Relaxed structures: WGeSi

In WGeSi, every W atom was replaced by Ti, Mo or Ta. Each began in the structure of WGeSi, and the atoms and the lattice relaxed within its symmetry.

WGeSi (Cmmm), relaxed in MS0 (VASP):
{"group": "Cmmm", "cell": {"a": 4.599, "b": 7.978, "c": 4.599}, "sites": [["Ge", "4i", 0, 0.3346, 0], ["Si", "4j", 0, 0.1621, 0.5], ["W", "2a", 0, 0, 0], ["W", "2c", 0, 0.5, 0.5]]}

WGeSi (Cmmm), relaxed in r2SCAN+SOC (our DFT code):
{"group": "Cmmm", "cell": {"a": 4.625, "b": 7.987, "c": 4.623}, "sites": [["Ge", "4i", 0, 0.334, 0], ["Si", "4j", 0, 0.161, 0.5], ["W", "2a", 0, 0, 0], ["W", "2c", 0, 0.5, 0.5]]}

WGeSi (Cmmm), relaxed in HSE06 (our DFT code):
{"group": "Cmmm", "cell": {"a": 4.616, "b": 7.977, "c": 4.611}, "sites": [["Ge", "4i", 0, 0.3345, 0], ["Si", "4j", 0, 0.1607, 0.5], ["W", "2a", 0, 0, 0], ["W", "2c", 0, 0.5, 0.5]]}

WGeSi (Cmmm), relaxed in HISS+SOC (our DFT code):
{"group": "Cmmm", "cell": {"a": 4.597, "b": 7.931, "c": 4.592}, "sites": [["Ge", "4i", 0, 0.3345, 0], ["Si", "4j", 0, 0.1608, 0.5], ["W", "2a", 0, 0, 0], ["W", "2c", 0, 0.5, 0.5]]}

WGeSi (Cmmm), relaxed in rev-vdW-DF2 (CP2K):
{"group": "Cmmm", "cell": {"a": 4.659, "b": 8.091, "c": 4.657}, "sites": [["Ge", "4i", 0, 0.3345, 0], ["Si", "4j", 0, 0.1604, 0.5], ["W", "2a", 0, 0, 0], ["W", "2c", 0, 0.5, 0.5]]}

TiGeSi (Cmmm), unstable to distortion according to a learned potential, relaxed in r2SCAN (our DFT code):
{"group": "Cmmm", "cell": {"a": 4.656, "b": 8.414, "c": 4.623}, "sites": [["Ge", "4i", 0, 0.328, 0], ["Si", "4j", 0, 0.1623, 0.5], ["Ti", "2a", 0, 0, 0], ["Ti", "2c", 0, 0.5, 0.5]]}

TiGeSi (Cmmm), unstable to distortion according to a learned potential, relaxed in PBEsol (our DFT code):
{"group": "Cmmm", "cell": {"a": 4.619, "b": 8.396, "c": 4.593}, "sites": [["Ge", "4i", 0, 0.3299, 0], ["Si", "4j", 0, 0.1631, 0.5], ["Ti", "2a", 0, 0, 0], ["Ti", "2c", 0, 0.5, 0.5]]}

TiGeSi (Cmmm), unstable to distortion according to a learned potential, relaxed in MS0 (VASP):
{"group": "Cmmm", "cell": {"a": 4.628, "b": 8.516, "c": 4.581}, "sites": [["Ge", "4i", 0, 0.3256, 0], ["Si", "4j", 0, 0.1638, 0.5], ["Ti", "2a", 0, 0, 0], ["Ti", "2c", 0, 0.5, 0.5]]}

TiGeSi (Cmmm), unstable to distortion according to a learned potential, relaxed in r2SCAN+SOC (our DFT code):
{"group": "Cmmm", "cell": {"a": 4.656, "b": 8.413, "c": 4.624}, "sites": [["Ge", "4i", 0, 0.328, 0], ["Si", "4j", 0, 0.1621, 0.5], ["Ti", "2a", 0, 0, 0], ["Ti", "2c", 0, 0.5, 0.5]]}

TiGeSi (Cmmm), unstable to distortion according to a learned potential, relaxed in HSE06 (our DFT code):
{"group": "Cmmm", "cell": {"a": 4.655, "b": 8.468, "c": 4.562}, "sites": [["Ge", "4i", 0, 0.3242, 0], ["Si", "4j", 0, 0.1574, 0.5], ["Ti", "2a", 0, 0, 0], ["Ti", "2c", 0, 0.5, 0.5]]}

TiGeSi (Cmmm), unstable to distortion according to a learned potential, relaxed in HISS+SOC (our DFT code):
{"group": "Cmmm", "cell": {"a": 4.616, "b": 8.448, "c": 4.534}, "sites": [["Ge", "4i", 0, 0.3228, 0], ["Si", "4j", 0, 0.1582, 0.5], ["Ti", "2a", 0, 0, 0], ["Ti", "2c", 0, 0.5, 0.5]]}

TiGeSi (Cmmm), unstable to distortion according to a learned potential, relaxed in rev-vdW-DF2 (CP2K):
{"group": "Cmmm", "cell": {"a": 4.704, "b": 8.463, "c": 4.68}, "sites": [["Ge", "4i", 0, 0.3315, 0], ["Si", "4j", 0, 0.158, 0.5], ["Ti", "2a", 0, 0, 0], ["Ti", "2c", 0, 0.5, 0.5]]}

MoGeSi (Cmmm), relaxed in LDA (GPAW):
{"group": "Cmmm", "cell": {"a": 4.566, "b": 7.953, "c": 4.563}, "sites": [["Ge", "4i", 0, 0.3345, 0], ["Mo", "2a", 0, 0, 0], ["Mo", "2c", 0, 0.5, 0.5], ["Si", "4j", 0, 0.1609, 0.5]]}

MoGeSi (Cmmm), relaxed in MS0 (VASP):
{"group": "Cmmm", "cell": {"a": 4.6, "b": 8.008, "c": 4.595}, "sites": [["Ge", "4i", 0, 0.3364, 0], ["Mo", "2a", 0, 0, 0], ["Mo", "2c", 0, 0.5, 0.5], ["Si", "4j", 0, 0.161, 0.5]]}

MoGeSi (Cmmm), relaxed in r2SCAN+SOC (our DFT code):
{"group": "Cmmm", "cell": {"a": 4.616, "b": 8.003, "c": 4.613}, "sites": [["Ge", "4i", 0, 0.3346, 0], ["Mo", "2a", 0, 0, 0], ["Mo", "2c", 0, 0.5, 0.5], ["Si", "4j", 0, 0.1602, 0.5]]}

MoGeSi (Cmmm), relaxed in HSE06 (our DFT code):
{"group": "Cmmm", "cell": {"a": 4.597, "b": 7.982, "c": 4.59}, "sites": [["Ge", "4i", 0, 0.3351, 0], ["Mo", "2a", 0, 0, 0], ["Mo", "2c", 0, 0.5, 0.5], ["Si", "4j", 0, 0.1599, 0.5]]}

MoGeSi (Cmmm), relaxed in HISS+SOC (our DFT code):
{"group": "Cmmm", "cell": {"a": 4.576, "b": 7.935, "c": 4.57}, "sites": [["Ge", "4i", 0, 0.3352, 0], ["Mo", "2a", 0, 0, 0], ["Mo", "2c", 0, 0.5, 0.5], ["Si", "4j", 0, 0.1598, 0.5]]}

MoGeSi (Cmmm), relaxed in rev-vdW-DF2 (CP2K):
{"group": "Cmmm", "cell": {"a": 4.662, "b": 8.121, "c": 4.661}, "sites": [["Ge", "4i", 0, 0.3346, 0], ["Mo", "2a", 0, 0, 0], ["Mo", "2c", 0, 0.5, 0.5], ["Si", "4j", 0, 0.1598, 0.5]]}

TaGeSi (Cmmm), relaxed in r2SCAN (our DFT code):
{"group": "Cmmm", "cell": {"a": 4.706, "b": 8.294, "c": 4.704}, "sites": [["Ge", "4i", 0, 0.332, 0], ["Si", "4j", 0, 0.1629, 0.5], ["Ta", "2a", 0, 0, 0], ["Ta", "2c", 0, 0.5, 0.5]]}

TaGeSi (Cmmm), relaxed in PBEsol (our DFT code):
{"group": "Cmmm", "cell": {"a": 4.683, "b": 8.287, "c": 4.681}, "sites": [["Ge", "4i", 0, 0.3321, 0], ["Si", "4j", 0, 0.1634, 0.5], ["Ta", "2a", 0, 0, 0], ["Ta", "2c", 0, 0.5, 0.5]]}

TaGeSi (Cmmm), relaxed in MS0 (VASP):
{"group": "Cmmm", "cell": {"a": 4.683, "b": 8.289, "c": 4.688}, "sites": [["Ge", "4i", 0, 0.3343, 0], ["Si", "4j", 0, 0.1636, 0.5], ["Ta", "2a", 0, 0, 0], ["Ta", "2c", 0, 0.5, 0.5]]}

TaGeSi (Cmmm), relaxed in r2SCAN+SOC (our DFT code):
{"group": "Cmmm", "cell": {"a": 4.706, "b": 8.293, "c": 4.702}, "sites": [["Ge", "4i", 0, 0.332, 0], ["Si", "4j", 0, 0.163, 0.5], ["Ta", "2a", 0, 0, 0], ["Ta", "2c", 0, 0.5, 0.5]]}

TaGeSi (Cmmm), relaxed in HSE06 (our DFT code):
{"group": "Cmmm", "cell": {"a": 4.697, "b": 8.297, "c": 4.697}, "sites": [["Ge", "4i", 0, 0.332, 0], ["Si", "4j", 0, 0.1635, 0.5], ["Ta", "2a", 0, 0, 0], ["Ta", "2c", 0, 0.5, 0.5]]}

TaGeSi (Cmmm), relaxed in HISS+SOC (our DFT code):
{"group": "Cmmm", "cell": {"a": 4.677, "b": 8.258, "c": 4.676}, "sites": [["Ge", "4i", 0, 0.3317, 0], ["Si", "4j", 0, 0.1638, 0.5], ["Ta", "2a", 0, 0, 0], ["Ta", "2c", 0, 0.5, 0.5]]}

TaGeSi (Cmmm), relaxed in rev-vdW-DF2 (CP2K):
{"group": "Cmmm", "cell": {"a": 4.741, "b": 8.374, "c": 4.741}, "sites": [["Ge", "4i", 0, 0.3332, 0], ["Si", "4j", 0, 0.1615, 0.5], ["Ta", "2a", 0, 0, 0], ["Ta", "2c", 0, 0.5, 0.5]]}

TiGeSi (Cmmm), held on the lattice of WGeSi, relaxed in r2SCAN (our DFT code):
{"group": "Cmmm", "cell": {"a": 4.625, "b": 7.989, "c": 4.623}, "sites": [["Ge", "4i", 0, 0.3308, 0], ["Si", "4j", 0, 0.1624, 0.5], ["Ti", "2a", 0, 0, 0], ["Ti", "2c", 0, 0.5, 0.5]]}

TiGeSi (Cmmm), held on the lattice of WGeSi, relaxed in PBEsol (our DFT code):
{"group": "Cmmm", "cell": {"a": 4.606, "b": 7.997, "c": 4.604}, "sites": [["Ge", "4i", 0, 0.3315, 0], ["Si", "4j", 0, 0.1626, 0.5], ["Ti", "2a", 0, 0, 0], ["Ti", "2c", 0, 0.5, 0.5]]}

TiGeSi (Cmmm), held on the lattice of WGeSi, relaxed in MS0 (VASP):
{"group": "Cmmm", "cell": {"a": 4.6, "b": 7.977, "c": 4.599}, "sites": [["Ge", "4i", 0, 0.3309, 0], ["Si", "4j", 0, 0.1644, 0.5], ["Ti", "2a", 0, 0, 0], ["Ti", "2c", 0, 0.5, 0.5]]}

TiGeSi (Cmmm), held on the lattice of WGeSi, relaxed in r2SCAN+SOC (our DFT code):
{"group": "Cmmm", "cell": {"a": 4.625, "b": 7.986, "c": 4.623}, "sites": [["Ge", "4i", 0, 0.3308, 0], ["Si", "4j", 0, 0.1624, 0.5], ["Ti", "2a", 0, 0, 0], ["Ti", "2c", 0, 0.5, 0.5]]}

TiGeSi (Cmmm), held on the lattice of WGeSi, relaxed in HSE06 (our DFT code):
{"group": "Cmmm", "cell": {"a": 4.616, "b": 7.978, "c": 4.611}, "sites": [["Ge", "4i", 0, 0.3307, 0], ["Si", "4j", 0, 0.1619, 0.5], ["Ti", "2a", 0, 0, 0], ["Ti", "2c", 0, 0.5, 0.5]]}

TiGeSi (Cmmm), held on the lattice of WGeSi, relaxed in HISS+SOC (our DFT code):
{"group": "Cmmm", "cell": {"a": 4.597, "b": 7.931, "c": 4.592}, "sites": [["Ge", "4i", 0, 0.3298, 0], ["Si", "4j", 0, 0.1623, 0.5], ["Ti", "2a", 0, 0, 0], ["Ti", "2c", 0, 0.5, 0.5]]}

TiGeSi (Cmmm), held on the lattice of WGeSi, relaxed in rev-vdW-DF2 (CP2K):
{"group": "Cmmm", "cell": {"a": 4.659, "b": 8.091, "c": 4.657}, "sites": [["Ge", "4i", 0, 0.3325, 0], ["Si", "4j", 0, 0.1601, 0.5], ["Ti", "2a", 0, 0, 0], ["Ti", "2c", 0, 0.5, 0.5]]}
